Relaxed structures from a DFT study of Re on C's site in C (Fd-3m)

They can include metastable forms and reference structures, such as a clean host or a free molecule. Learned potentials proposed many of the starting structures, and made any amorphous part.

A periodic cell (C127Re, charge -2, net moment 1 μB), relaxed in HSE06:
128
Lattice="7.1195 -7.1195 0 7.1195 0 7.1195 0 -7.1195 7.1195" pbc="T T T"
C 4.869 -3.979 1.326
C 3.143 -2.253 1.328
C 6.515 -5.635 1.487
C 1.508 -0.632 1.525
C 3.995 -4.893 2.224
C 2.224 -3.123 2.228
C 7.584 -8.497 2.266
C 5.744 -6.651 2.261
C 6.68 -7.562 3.112
C 4.868 -5.79 3.138
C 8.451 -5.79 3.115
C 3.112 -4.005 3.11
C 6.677 -3.979 3.137
C 1.332 -2.258 3.143
C 4.897 -2.224 3.11
C 3.144 -0.44 3.141
C 7.573 -10.233 4.002
C 5.784 -8.452 4.005
C 9.345 -8.459 4.011
C 4.003 -6.668 3.999
C 7.562 -6.675 4.002
C 2.225 -4.888 3.992
C 5.777 -4.891 4.01
C 4 -3.114 4.002
C 6.674 -9.344 4.892
C 4.893 -7.564 4.893
C 8.453 -7.562 4.895
C 3.145 -5.788 4.862
C 6.674 -5.785 4.892
C 10.233 -5.784 4.893
C 1.332 -3.969 4.86
C 4.897 -4.004 4.894
C 8.453 -4.004 4.893
C 3.112 -2.223 4.893
C 6.677 -2.248 4.867
C 4.867 -0.438 4.865
C 7.585 -11.97 5.737
C 2.268 -6.65 5.73
C 5.785 -10.231 5.783
C 9.344 -10.225 5.776
C 4.003 -8.451 5.784
C 7.563 -8.452 5.783
C 11.114 -8.455 5.78
C 5.782 -6.674 5.782
C 9.341 -6.675 5.782
C 4.01 -4.889 5.777
C 7.561 -4.894 5.782
C 5.777 -3.122 5.779
C 1.508 -5.596 6.479
C 6.514 -0.593 6.517
C 6.68 -11.124 6.673
C 4.894 -9.343 6.67
C 8.453 -9.34 6.673
C 3.113 -7.56 6.675
C 6.673 -7.564 6.671
C 10.233 -7.563 6.672
C 4.895 -5.784 6.671
C 8.454 -5.784 6.672
C 12.01 -5.788 6.676
C 3.143 -3.975 6.675
C 6.673 -4.005 6.673
C 10.233 -4.005 6.671
C 4.869 -2.249 6.678
C 8.451 -2.227 6.678
C 9.387 -11.964 7.537
C 12.864 -8.489 7.54
Re 7.62 -13.792 7.56
C 5.745 -11.978 7.583
C 4.003 -10.236 7.567
C 7.562 -10.234 7.56
C 11.122 -10.231 7.556
C 2.267 -8.503 7.586
C 5.782 -8.454 7.561
C 9.34 -8.453 7.561
C 3.999 -6.674 7.561
C 7.561 -6.673 7.561
C 11.12 -6.674 7.562
C 5.782 -4.894 7.562
C 9.341 -4.894 7.562
C 7.561 -3.113 7.563
C 8.451 -11.121 8.446
C 12.011 -7.559 8.448
C 3.114 -5.787 8.448
C 6.673 -9.342 8.45
C 10.233 -9.342 8.451
C 4.894 -7.563 8.451
C 8.454 -7.563 8.451
C 6.673 -5.784 8.451
C 10.233 -5.784 8.451
C 4.894 -4.004 8.453
C 8.453 -4.007 8.45
C 6.68 -2.223 8.45
C 11.122 -12.015 9.339
C 5.777 -10.225 9.344
C 9.338 -10.231 9.339
C 12.904 -10.236 9.34
C 4.01 -8.458 9.346
C 7.561 -8.453 9.341
C 11.119 -8.45 9.338
C 5.782 -6.673 9.341
C 9.34 -6.673 9.341
C 7.563 -4.895 9.339
C 9.388 -13.816 9.392
C 7.539 -11.976 9.381
C 10.23 -11.124 10.23
C 8.453 -9.344 10.231
C 12.014 -9.342 10.23
C 6.673 -7.562 10.23
C 10.233 -7.563 10.23
C 4.893 -5.783 10.23
C 8.453 -5.785 10.228
C 6.674 -4.003 10.231
C 11.122 -13.798 11.124
C 9.338 -12.015 11.124
C 12.904 -12.015 11.118
C 7.556 -10.233 11.122
C 11.12 -10.233 11.121
C 5.777 -8.456 11.113
C 9.338 -8.451 11.118
C 7.562 -6.672 11.121
C 12.014 -11.125 12.012
C 10.23 -9.342 12.012
C 8.451 -7.557 12.008
C 6.68 -5.785 12.011
C 12.862 -13.816 12.862
C 11.119 -12.017 12.905
C 9.338 -10.235 12.903
C 7.539 -8.49 12.862

A periodic cell (C127Re, charge +2, net moment 1 μB), relaxed in HSE06:
128
Lattice="7.1195 -7.1195 0 7.1195 0 7.1195 0 -7.1195 7.1195" pbc="T T T"
C 4.853 -3.971 1.349
C 3.13 -2.234 1.33
C 1.471 -0.497 1.381
C 6.49 -5.597 1.563
C 7.543 -8.456 2.223
C 3.982 -4.889 2.232
C 2.222 -3.114 2.219
C 5.726 -6.665 2.284
C 6.669 -7.557 3.126
C 4.861 -5.779 3.147
C 8.46 -5.783 3.126
C 3.107 -3.999 3.115
C 6.67 -3.974 3.145
C 1.342 -2.227 3.114
C 4.89 -2.222 3.11
C 3.129 -0.443 3.121
C 7.556 -10.238 4.006
C 5.786 -8.459 4.007
C 9.341 -8.451 4.001
C 4.01 -6.679 4.003
C 7.565 -6.673 4.009
C 2.232 -4.9 3.998
C 5.781 -4.892 4.016
C 4.001 -3.114 4.002
C 6.678 -9.347 4.898
C 4.907 -7.568 4.894
C 8.454 -7.565 4.894
C 3.16 -5.785 4.862
C 6.678 -5.784 4.898
C 10.232 -5.788 4.894
C 1.359 -4.005 4.893
C 4.899 -4.005 4.892
C 8.458 -4.008 4.895
C 6.67 -2.258 4.86
C 3.107 -2.228 4.887
C 4.854 -0.461 4.859
C 2.313 -6.682 5.73
C 7.548 -12.011 5.781
C 5.783 -10.236 5.785
C 9.351 -10.23 5.788
C 4.023 -8.463 5.778
C 7.566 -8.456 5.785
C 11.102 -8.464 5.777
C 5.793 -6.677 5.784
C 9.339 -6.676 5.784
C 4.027 -4.892 5.779
C 7.566 -4.897 5.784
C 5.781 -3.129 5.779
C 6.492 -0.681 6.488
C 1.632 -5.676 6.566
C 6.668 -11.112 6.694
C 4.903 -9.347 6.676
C 8.456 -9.344 6.674
C 3.158 -7.574 6.665
C 6.681 -7.566 6.674
C 10.224 -7.569 6.672
C 4.912 -5.785 6.673
C 8.454 -5.787 6.674
C 11.985 -5.793 6.681
C 3.16 -3.975 6.672
C 6.678 -4.01 6.672
C 10.232 -4.007 6.675
C 4.861 -2.26 6.666
C 8.46 -2.24 6.669
Re 7.419 -13.664 7.429
C 5.717 -11.963 7.591
C 9.433 -11.961 7.571
C 3.996 -10.228 7.562
C 7.567 -10.229 7.569
C 11.13 -10.235 7.567
C 2.265 -8.478 7.551
C 5.791 -8.455 7.563
C 9.341 -8.456 7.565
C 12.846 -8.517 7.554
C 4.029 -6.676 7.563
C 7.566 -6.677 7.564
C 11.105 -6.679 7.567
C 5.793 -4.897 7.565
C 9.339 -4.896 7.563
C 7.565 -3.122 7.561
C 6.669 -2.239 8.446
C 8.462 -11.111 8.453
C 6.677 -9.341 8.456
C 10.236 -9.345 8.453
C 4.908 -7.566 8.453
C 8.455 -7.566 8.454
C 11.994 -7.564 8.452
C 3.158 -5.778 8.462
C 6.681 -5.787 8.454
C 10.224 -5.784 8.457
C 4.907 -4.006 8.455
C 8.454 -4.007 8.453
C 5.777 -10.221 9.349
C 9.35 -10.231 9.347
C 12.906 -10.24 9.347
C 4.009 -8.452 9.34
C 7.566 -8.456 9.343
C 11.119 -8.459 9.346
C 5.791 -6.676 9.343
C 9.341 -6.678 9.344
C 7.566 -4.897 9.344
C 9.384 -13.784 9.364
C 7.565 -11.965 9.398
C 11.143 -12.011 9.351
C 10.241 -11.126 10.235
C 8.458 -9.344 10.232
C 12.018 -9.347 10.234
C 6.676 -7.569 10.229
C 10.236 -7.566 10.232
C 4.903 -5.788 10.235
C 8.456 -5.786 10.231
C 6.678 -4.011 10.235
C 11.116 -13.794 11.116
C 9.347 -12.013 11.128
C 12.903 -12.017 11.124
C 7.568 -10.236 11.123
C 11.127 -10.237 11.124
C 5.777 -8.461 11.108
C 9.35 -8.46 11.119
C 7.567 -6.681 11.117
C 12.016 -11.129 12.016
C 10.241 -9.348 12.013
C 8.462 -7.566 11.999
C 6.668 -5.806 12
C 12.837 -13.823 12.853
C 11.116 -12.015 12.902
C 9.348 -10.241 12.9
C 7.566 -8.512 12.852

A periodic cell (C127Re, charge +2, net moment 3 μB), relaxed in HSE06:
128
Lattice="7.1195 -7.1195 0 7.1195 0 7.1195 0 -7.1195 7.1195" pbc="T T T"
C 4.865 -3.976 1.335
C 3.138 -2.251 1.334
C 6.5 -5.6 1.517
C 1.506 -0.607 1.493
C 3.997 -4.891 2.227
C 2.231 -3.124 2.226
C 7.583 -8.501 2.269
C 5.74 -6.662 2.273
C 6.675 -7.564 3.128
C 4.865 -5.783 3.142
C 8.454 -5.785 3.127
C 3.111 -4.005 3.112
C 6.67 -3.976 3.142
C 1.333 -2.251 3.138
C 4.893 -2.224 3.111
C 3.138 -0.446 3.138
C 7.569 -10.235 4.002
C 5.787 -8.456 4.007
C 9.35 -8.458 4.012
C 4.006 -6.674 4.004
C 7.568 -6.674 4.011
C 2.231 -4.892 3.993
C 5.783 -4.892 4.014
C 4.008 -3.115 4.002
C 6.673 -9.343 4.894
C 4.894 -7.564 4.894
C 8.453 -7.565 4.897
C 3.138 -5.784 4.867
C 6.672 -5.784 4.898
C 10.232 -5.785 4.894
C 1.333 -3.979 4.867
C 4.893 -4.006 4.894
C 8.453 -4.006 4.894
C 6.67 -2.254 4.863
C 3.111 -2.225 4.893
C 4.865 -0.447 4.863
C 7.583 -11.968 5.736
C 2.272 -6.663 5.739
C 5.787 -10.23 5.781
C 9.35 -10.225 5.779
C 4.012 -8.455 5.782
C 7.568 -8.453 5.784
C 11.116 -8.459 5.778
C 5.79 -6.675 5.784
C 9.347 -6.674 5.784
C 4.017 -4.892 5.779
C 7.569 -4.897 5.784
C 5.783 -3.127 5.779
C 1.506 -5.623 6.512
C 6.5 -0.631 6.488
C 6.675 -11.109 6.673
C 4.894 -9.343 6.673
C 8.453 -9.34 6.672
C 3.129 -7.565 6.672
C 6.673 -7.564 6.673
C 10.228 -7.565 6.672
C 4.897 -5.784 6.672
C 8.452 -5.786 6.673
C 12 -5.786 6.673
C 3.139 -3.979 6.671
C 6.672 -4.01 6.671
C 10.232 -4.007 6.673
C 4.865 -2.254 6.67
C 8.454 -2.24 6.672
Re 7.531 -13.795 7.562
C 5.74 -11.964 7.574
C 9.392 -11.971 7.551
C 4.006 -10.233 7.564
C 7.568 -10.226 7.562
C 11.126 -10.236 7.561
C 2.272 -8.498 7.573
C 5.79 -8.453 7.562
C 9.347 -8.453 7.562
C 12.86 -8.505 7.55
C 4.016 -6.675 7.562
C 7.569 -6.675 7.562
C 11.12 -6.675 7.562
C 5.79 -4.897 7.562
C 9.347 -4.896 7.562
C 7.568 -3.124 7.562
C 8.454 -11.11 8.452
C 6.672 -9.339 8.453
C 10.232 -9.343 8.452
C 4.897 -7.565 8.453
C 8.452 -7.564 8.451
C 12 -7.563 8.451
C 3.129 -5.785 8.452
C 6.673 -5.786 8.451
C 10.228 -5.784 8.453
C 4.894 -4.006 8.452
C 8.453 -4.01 8.453
C 6.675 -2.241 8.452
C 11.131 -12.014 9.343
C 5.784 -10.223 9.346
C 9.348 -10.23 9.343
C 12.906 -10.239 9.343
C 4.017 -8.457 9.345
C 7.569 -8.453 9.34
C 11.123 -8.456 9.343
C 5.79 -6.674 9.34
C 9.347 -6.675 9.341
C 7.568 -4.896 9.341
C 9.392 -13.806 9.385
C 7.558 -11.966 9.39
C 10.233 -11.124 10.232
C 8.453 -9.343 10.231
C 12.013 -9.345 10.232
C 6.672 -7.566 10.227
C 10.232 -7.564 10.231
C 4.894 -5.785 10.231
C 8.453 -5.785 10.227
C 6.673 -4.006 10.231
C 11.126 -13.795 11.12
C 9.348 -12.013 11.126
C 12.906 -12.013 11.117
C 7.567 -10.235 11.122
C 11.127 -10.235 11.122
C 5.783 -8.458 11.11
C 9.348 -8.456 11.118
C 7.568 -6.675 11.113
C 12.013 -11.125 12.012
C 10.233 -9.345 12.012
C 8.454 -7.564 11.997
C 6.675 -5.786 11.996
C 12.859 -13.807 12.851
C 11.123 -12.013 12.901
C 9.348 -10.239 12.901
C 7.558 -8.503 12.854

A periodic cell (C127Re, charge +1, net moment 2 μB), relaxed in DD-RSH-CAM:
128
Lattice="7.1195 -7.1195 0 7.1195 0 7.1195 0 -7.1195 7.1195" pbc="T T T"
C 4.867 -3.976 1.334
C 3.142 -2.25 1.334
C 6.5 -5.601 1.515
C 1.507 -0.605 1.49
C 3.992 -4.891 2.226
C 2.227 -3.124 2.226
C 7.58 -8.499 2.267
C 5.737 -6.662 2.272
C 6.679 -7.563 3.128
C 4.868 -5.784 3.142
C 8.456 -5.787 3.127
C 3.114 -4.005 3.113
C 6.673 -3.977 3.141
C 1.336 -2.249 3.137
C 4.896 -2.224 3.111
C 3.142 -0.446 3.137
C 7.566 -10.235 4.003
C 5.784 -8.456 4.006
C 9.346 -8.457 4.011
C 4.003 -6.674 4.003
C 7.564 -6.675 4.012
C 2.227 -4.892 3.993
C 5.78 -4.892 4.014
C 4.004 -3.115 4.002
C 6.677 -9.343 4.894
C 4.899 -7.564 4.894
C 8.457 -7.565 4.897
C 3.142 -5.784 4.868
C 6.676 -5.784 4.898
C 10.234 -5.786 4.894
C 1.336 -3.981 4.868
C 4.896 -4.006 4.894
C 8.456 -4.007 4.894
C 6.673 -2.254 4.864
C 3.114 -2.225 4.892
C 4.868 -0.447 4.863
C 7.58 -11.97 5.738
C 2.271 -6.663 5.739
C 5.784 -10.23 5.781
C 9.346 -10.225 5.779
C 4.01 -8.456 5.781
C 7.564 -8.453 5.784
C 11.112 -8.458 5.779
C 5.787 -6.675 5.784
C 9.342 -6.675 5.784
C 4.015 -4.893 5.78
C 7.565 -4.897 5.784
C 5.781 -3.127 5.779
C 1.507 -5.625 6.514
C 6.5 -0.63 6.489
C 6.679 -11.109 6.673
C 4.899 -9.343 6.673
C 8.457 -9.34 6.672
C 3.134 -7.564 6.673
C 6.677 -7.564 6.673
C 10.23 -7.565 6.671
C 4.902 -5.785 6.672
C 8.455 -5.786 6.673
C 12 -5.787 6.674
C 3.142 -3.98 6.671
C 6.676 -4.01 6.672
C 10.234 -4.007 6.673
C 4.867 -2.254 6.67
C 8.456 -2.241 6.674
Re 7.528 -13.794 7.563
C 5.737 -11.965 7.574
C 9.39 -11.971 7.552
C 4.003 -10.234 7.563
C 7.565 -10.225 7.562
C 11.123 -10.235 7.561
C 2.271 -8.498 7.572
C 5.787 -8.453 7.562
C 9.342 -8.453 7.562
C 12.856 -8.504 7.551
C 4.014 -6.675 7.562
C 7.564 -6.675 7.562
C 11.114 -6.675 7.562
C 5.787 -4.897 7.563
C 9.342 -4.897 7.562
C 7.565 -3.124 7.562
C 8.456 -11.109 8.45
C 6.676 -9.339 8.453
C 10.234 -9.343 8.451
C 4.902 -7.565 8.453
C 8.455 -7.564 8.451
C 12 -7.563 8.45
C 3.133 -5.785 8.452
C 6.677 -5.786 8.451
C 10.23 -5.784 8.453
C 4.898 -4.007 8.452
C 8.457 -4.01 8.453
C 6.679 -2.241 8.451
C 11.129 -12.013 9.343
C 5.781 -10.223 9.345
C 9.345 -10.23 9.343
C 12.903 -10.239 9.343
C 4.014 -8.457 9.345
C 7.565 -8.453 9.34
C 11.12 -8.456 9.343
C 5.787 -6.674 9.34
C 9.342 -6.675 9.34
C 7.564 -4.897 9.34
C 9.39 -13.806 9.385
C 7.557 -11.968 9.388
C 10.236 -11.125 10.232
C 8.456 -9.343 10.23
C 12.016 -9.344 10.232
C 6.676 -7.565 10.227
C 10.234 -7.564 10.23
C 4.899 -5.785 10.23
C 8.457 -5.784 10.227
C 6.677 -4.007 10.23
C 11.123 -13.795 11.121
C 9.345 -12.013 11.126
C 12.903 -12.013 11.118
C 7.564 -10.235 11.122
C 11.124 -10.235 11.122
C 5.781 -8.457 11.11
C 9.345 -8.456 11.118
C 7.565 -6.675 11.113
C 12.016 -11.125 12.012
C 10.236 -9.345 12.012
C 8.456 -7.563 11.997
C 6.679 -5.786 11.996
C 12.856 -13.807 12.853
C 11.12 -12.013 12.901
C 9.345 -10.239 12.901
C 7.557 -8.502 12.855

A periodic cell (C127Re, net moment 1 μB), relaxed in DD-RSH-CAM:
128
Lattice="7.1195 -7.1195 0 7.1195 0 7.1195 0 -7.1195 7.1195" pbc="T T T"
C 4.866 -3.974 1.328
C 3.147 -2.25 1.328
C 6.503 -5.608 1.5
C 1.51 -0.602 1.486
C 3.993 -4.89 2.223
C 2.229 -3.122 2.222
C 7.585 -8.493 2.257
C 5.735 -6.654 2.264
C 6.68 -7.559 3.116
C 4.867 -5.785 3.136
C 8.458 -5.789 3.115
C 3.115 -4.004 3.109
C 6.679 -3.978 3.133
C 1.335 -2.247 3.131
C 4.901 -2.222 3.108
C 3.147 -0.443 3.133
C 7.569 -10.233 3.999
C 5.787 -8.452 4
C 9.348 -8.456 4.006
C 4.005 -6.67 3.999
C 7.566 -6.673 4.001
C 2.229 -4.891 3.991
C 5.783 -4.891 4.007
C 4.006 -3.114 3.999
C 6.678 -9.342 4.889
C 4.901 -7.563 4.889
C 8.457 -7.564 4.89
C 3.147 -5.785 4.864
C 6.679 -5.783 4.891
C 10.236 -5.784 4.889
C 1.335 -3.98 4.866
C 4.901 -4.005 4.889
C 8.458 -4.005 4.889
C 3.115 -2.223 4.888
C 6.679 -2.249 4.864
C 4.867 -0.442 4.861
C 7.585 -11.973 5.74
C 2.277 -6.654 5.736
C 5.787 -10.231 5.779
C 9.348 -10.225 5.776
C 4.012 -8.453 5.779
C 7.566 -8.452 5.779
C 11.112 -8.457 5.775
C 5.789 -6.674 5.779
C 9.343 -6.673 5.779
C 4.019 -4.891 5.775
C 7.566 -4.895 5.779
C 5.782 -3.124 5.776
C 1.51 -5.626 6.511
C 6.503 -0.619 6.497
C 6.679 -11.113 6.673
C 4.9 -9.343 6.669
C 8.458 -9.34 6.668
C 3.135 -7.563 6.67
C 6.679 -7.563 6.668
C 10.231 -7.564 6.668
C 4.905 -5.783 6.668
C 8.457 -5.784 6.668
C 12.002 -5.785 6.672
C 3.147 -3.978 6.669
C 6.679 -4.007 6.668
C 10.236 -4.004 6.669
C 4.866 -2.254 6.669
C 8.459 -2.233 6.674
C 9.398 -11.968 7.538
C 12.852 -8.504 7.538
Re 7.544 -13.793 7.558
C 5.733 -11.963 7.579
C 4.005 -10.232 7.562
C 7.566 -10.229 7.559
C 11.124 -10.234 7.555
C 2.278 -8.499 7.579
C 5.789 -8.452 7.558
C 9.343 -8.453 7.559
C 4.017 -6.674 7.558
C 7.566 -6.674 7.558
C 11.116 -6.674 7.558
C 5.789 -4.895 7.559
C 9.343 -4.895 7.558
C 7.566 -3.119 7.558
C 8.459 -11.114 8.443
C 6.679 -9.34 8.449
C 10.236 -9.343 8.448
C 4.905 -7.564 8.449
C 8.457 -7.563 8.448
C 12.002 -7.562 8.445
C 3.135 -5.784 8.447
C 6.679 -5.784 8.448
C 10.231 -5.783 8.449
C 4.9 -4.004 8.448
C 8.457 -4.007 8.449
C 6.679 -2.234 8.444
C 11.131 -12.013 9.338
C 5.782 -10.223 9.341
C 9.345 -10.231 9.337
C 12.906 -10.236 9.337
C 4.019 -8.457 9.342
C 7.566 -8.452 9.338
C 11.121 -8.454 9.338
C 5.789 -6.673 9.338
C 9.343 -6.674 9.338
C 7.566 -4.895 9.338
C 9.396 -13.812 9.381
C 7.555 -11.973 9.376
C 10.238 -11.124 10.227
C 8.458 -9.342 10.228
C 12.018 -9.342 10.227
C 6.678 -7.564 10.226
C 10.236 -7.563 10.228
C 4.9 -5.784 10.228
C 8.457 -5.783 10.226
C 6.678 -4.005 10.228
C 11.125 -13.796 11.118
C 9.345 -12.014 11.12
C 12.907 -12.014 11.117
C 7.564 -10.233 11.118
C 11.126 -10.233 11.118
C 5.783 -8.456 11.11
C 9.345 -8.453 11.117
C 7.566 -6.674 11.116
C 12.018 -11.124 12.009
C 10.238 -9.342 12.009
C 8.458 -7.558 12.002
C 6.68 -5.788 12.001
C 12.854 -13.812 12.853
C 11.121 -12.013 12.898
C 9.345 -10.236 12.899
C 7.555 -8.493 12.86

A periodic cell (C127Re, charge -1), relaxed in DD-RSH-CAM:
128
Lattice="7.1195 -7.1195 0 7.1195 0 7.1195 0 -7.1195 7.1195" pbc="T T T"
C 4.869 -3.978 1.328
C 3.143 -2.252 1.329
C 6.51 -5.623 1.495
C 1.499 -0.612 1.5
C 3.995 -4.892 2.226
C 2.227 -3.124 2.227
C 7.591 -8.503 2.271
C 5.738 -6.653 2.267
C 6.68 -7.563 3.119
C 4.869 -5.79 3.14
C 8.453 -5.79 3.119
C 3.115 -4.007 3.111
C 6.679 -3.979 3.139
C 1.331 -2.253 3.14
C 4.898 -2.223 3.111
C 3.143 -0.442 3.139
C 7.569 -10.235 4.003
C 5.785 -8.453 4.004
C 9.347 -8.458 4.012
C 4.004 -6.67 4.002
C 7.563 -6.675 4.005
C 2.228 -4.891 3.993
C 5.781 -4.892 4.012
C 4.005 -3.115 4.003
C 6.676 -9.344 4.893
C 4.896 -7.565 4.893
C 8.456 -7.565 4.895
C 3.143 -5.789 4.866
C 6.676 -5.785 4.895
C 10.235 -5.785 4.893
C 1.331 -3.977 4.865
C 4.898 -4.007 4.894
C 8.456 -4.006 4.893
C 6.679 -2.251 4.866
C 3.115 -2.223 4.894
C 4.869 -0.441 4.865
C 7.591 -11.966 5.734
C 2.269 -6.649 5.736
C 5.785 -10.233 5.784
C 9.347 -10.225 5.778
C 4.005 -8.453 5.784
C 7.564 -8.454 5.784
C 11.115 -8.458 5.779
C 5.785 -6.675 5.784
C 9.343 -6.675 5.784
C 4.014 -4.892 5.779
C 7.564 -4.896 5.783
C 5.781 -3.124 5.78
C 1.499 -5.618 6.505
C 6.51 -0.607 6.51
C 6.68 -11.118 6.674
C 4.896 -9.344 6.672
C 8.455 -9.342 6.672
C 3.121 -7.561 6.676
C 6.676 -7.564 6.673
C 10.233 -7.565 6.672
C 4.899 -5.785 6.673
C 8.455 -5.785 6.673
C 12.009 -5.788 6.675
C 3.143 -3.979 6.676
C 6.676 -4.008 6.673
C 10.235 -4.005 6.673
C 4.869 -2.252 6.677
C 8.453 -2.231 6.677
C 9.387 -11.97 7.537
C 12.859 -8.498 7.541
Re 7.569 -13.794 7.562
C 5.739 -11.971 7.583
C 4.004 -10.235 7.567
C 7.564 -10.232 7.562
C 11.123 -10.234 7.557
C 2.268 -8.499 7.587
C 5.785 -8.454 7.562
C 9.343 -8.454 7.562
C 4.006 -6.675 7.562
C 7.564 -6.675 7.562
C 11.121 -6.675 7.562
C 5.785 -4.896 7.562
C 9.343 -4.896 7.562
C 7.564 -3.117 7.562
C 8.453 -11.119 8.447
C 12.009 -7.561 8.449
C 3.121 -5.789 8.449
C 6.68 -2.231 8.45
C 6.676 -9.342 8.452
C 10.235 -9.344 8.452
C 4.899 -7.565 8.452
C 8.455 -7.565 8.452
C 6.676 -5.785 8.452
C 10.233 -5.785 8.452
C 4.896 -4.006 8.452
C 8.455 -4.008 8.452
C 11.125 -12.016 9.34
C 5.781 -10.225 9.345
C 9.341 -10.233 9.34
C 12.905 -10.236 9.34
C 4.014 -8.458 9.346
C 7.564 -8.454 9.341
C 11.121 -8.453 9.34
C 5.785 -6.675 9.341
C 9.343 -6.675 9.341
C 7.564 -4.896 9.341
C 9.388 -13.82 9.388
C 7.544 -11.973 9.384
C 10.234 -11.126 10.23
C 8.456 -9.344 10.231
C 12.016 -9.343 10.231
C 6.676 -7.565 10.229
C 10.235 -7.565 10.231
C 4.896 -5.785 10.231
C 8.456 -5.785 10.229
C 6.676 -4.006 10.231
C 11.124 -13.799 11.122
C 9.341 -12.016 11.123
C 12.905 -12.016 11.12
C 7.559 -10.235 11.122
C 11.123 -10.235 11.122
C 5.781 -8.457 11.112
C 9.341 -8.453 11.12
C 7.564 -6.675 11.119
C 12.016 -11.126 12.013
C 10.234 -9.343 12.013
C 8.453 -7.56 12.006
C 6.68 -5.787 12.005
C 12.858 -13.816 12.857
C 11.121 -12.016 12.904
C 9.341 -10.236 12.904
C 7.544 -8.496 12.86

A periodic cell (C127Re, charge +3), relaxed in DD-RSH-CAM:
128
Lattice="7.1195 -7.1195 0 7.1195 0 7.1195 0 -7.1195 7.1195" pbc="T T T"
C 3.114 -2.222 1.334
C 1.352 -0.451 1.336
C 4.873 -3.982 1.369
C 6.55 -5.656 1.641
C 7.54 -8.454 2.222
C 3.991 -4.897 2.236
C 2.221 -3.112 2.219
C 5.731 -6.684 2.306
C 6.674 -7.572 3.139
C 8.465 -5.784 3.138
C 3.114 -3.997 3.112
C 1.339 -2.222 3.11
C 4.888 -2.223 3.11
C 3.114 -0.447 3.109
C 4.863 -5.783 3.156
C 6.671 -3.973 3.155
C 7.559 -10.232 4
C 5.784 -8.462 4.013
C 9.34 -8.451 3.999
C 4.009 -6.683 4.008
C 7.567 -6.678 4.017
C 2.238 -4.898 3.992
C 5.783 -4.895 4.024
C 4.005 -3.115 4.002
C 6.681 -9.344 4.897
C 4.904 -7.57 4.9
C 8.458 -7.567 4.898
C 3.159 -5.783 4.862
C 6.68 -5.788 4.904
C 10.235 -5.791 4.897
C 1.375 -3.99 4.877
C 4.899 -4.008 4.895
C 8.462 -4.013 4.901
C 6.671 -2.268 4.86
C 3.114 -2.224 4.885
C 4.873 -0.482 4.869
C 7.555 -11.973 5.741
C 2.311 -6.686 5.73
C 5.777 -10.223 5.777
C 9.357 -10.224 5.785
C 4.016 -8.463 5.783
C 7.568 -8.455 5.787
C 11.11 -8.468 5.784
C 5.792 -6.68 5.789
C 9.344 -6.678 5.787
C 4.026 -4.894 5.781
C 7.569 -4.902 5.789
C 5.783 -3.136 5.782
C 6.548 -0.756 6.543
C 1.645 -5.679 6.567
C 6.677 -11.082 6.673
C 4.9 -9.344 6.678
C 8.462 -9.34 6.673
C 3.145 -7.573 6.671
C 6.681 -7.567 6.677
C 10.229 -7.571 6.674
C 4.909 -5.788 6.676
C 8.458 -5.79 6.677
C 11.973 -5.789 6.676
C 3.159 -3.975 6.67
C 6.68 -4.017 6.676
C 10.235 -4.009 6.678
C 4.863 -2.268 6.67
C 8.465 -2.25 6.671
Re 7.248 -13.487 7.258
C 2.227 -8.454 7.542
C 5.742 -11.972 7.563
C 9.429 -11.962 7.574
C 4 -10.23 7.561
C 7.572 -10.221 7.569
C 11.128 -10.24 7.571
C 5.789 -8.454 7.565
C 9.345 -8.456 7.567
C 12.85 -8.538 7.574
C 4.021 -6.678 7.565
C 7.568 -6.678 7.566
C 11.109 -6.683 7.57
C 5.792 -4.901 7.567
C 9.344 -4.899 7.565
C 7.567 -3.129 7.565
C 8.462 -11.11 8.456
C 6.678 -9.339 8.457
C 10.237 -9.346 8.455
C 4.903 -7.567 8.454
C 8.458 -7.567 8.454
C 12.001 -7.569 8.457
C 3.145 -5.783 8.461
C 6.681 -5.79 8.454
C 10.229 -5.786 8.458
C 4.904 -4.013 8.457
C 8.458 -4.01 8.454
C 6.674 -2.251 8.46
C 9.346 -13.774 9.341
C 9.352 -10.231 9.35
C 12.903 -10.245 9.35
C 4.002 -8.45 9.338
C 7.569 -8.456 9.343
C 11.121 -8.462 9.35
C 5.789 -6.678 9.342
C 9.345 -6.68 9.344
C 7.567 -4.899 9.342
C 7.581 -11.96 9.423
C 11.135 -12.015 9.35
C 5.785 -10.222 9.354
C 10.241 -11.128 10.237
C 8.459 -9.346 10.233
C 12.019 -9.35 10.237
C 6.678 -7.57 10.226
C 10.237 -7.567 10.234
C 4.9 -5.79 10.231
C 8.462 -5.786 10.227
C 6.681 -4.009 10.231
C 11.12 -13.793 11.118
C 9.353 -12.015 11.133
C 12.896 -12.009 11.111
C 7.576 -10.24 11.127
C 11.125 -10.236 11.124
C 5.785 -8.467 11.108
C 9.352 -8.462 11.119
C 7.572 -6.682 11.109
C 12.015 -11.125 12.012
C 10.241 -9.349 12.016
C 8.462 -7.567 11.998
C 6.676 -5.786 11.97
C 7.582 -8.536 12.847
C 12.86 -13.796 12.859
C 11.113 -12.009 12.896
C 9.353 -10.246 12.903
